Computed properties of TaVC (P-3m1)

TaVC was modelled from TaNbC (P-3m1; itself made from Ta2C by substitution) by replacing Nb by V.

Structure relaxed by r2SCAN in the program VASP. Relaxed separately: PBEsol (VASP), the machine-learned potential MACE-MPA-0 and SCAN (VASP).

Computing times, on virtual CPUs of a shared server
Method | k-points | One run
r2SCAN (VASP) | 14×14×4 | not given
r2SCAN (GPAW) | 14×14×4 | 2.3 min on 8 CPUs
PBEsol (VASP) | 14×14×4 | not given
SCAN (VASP) | 14×14×4 | not given
MACE-MPA-0 | n/a | under 1 s on 1 CPU
One run is the wall time to compute the 6-atom cell from scratch, at fixed geometry with those k-points, plus any analysis of its bands, orbitals and charges, which differs between methods.

The density of states is a broadened average over interpolated bands, and can be 20% or more from the value at the Fermi level itself. The formation energy's elemental references include diamond-cubic C.

The crystal is trigonal (P-3m1). Its primitive cell in POSCAR format:
TaVC
1.0
3.022 0 0
-1.511 2.6171 0
0 0 9.4156
C V Ta
2 2 2
Direct
0 0 0
0 0 0.5
0.6667 0.3333 0.3838
0.3333 0.6667 0.6162
0.3333 0.6667 0.1365
0.6667 0.3333 0.8635

Method | Formation energy (eV/atom) | Volume per atom (Å³) | Bulk modulus (GPa) | Density of states at E_F (states/eV per atom)
r2SCAN | −0.600 | 12.41 | n/a | 0.33
PBEsol | −0.535 | 12.21 | n/a | 0.38
MACE-MPA-0 | −0.530 | 12.50 | 270 | n/a
SCAN | −0.545 | 12.24 | n/a | 0.34

It has no band gap in r2SCAN, and the states at the Fermi level are mainly V d and Ta d.

At 0 K, MACE-MPA-0 finds no imaginary vibration in a supercell of 24 atoms.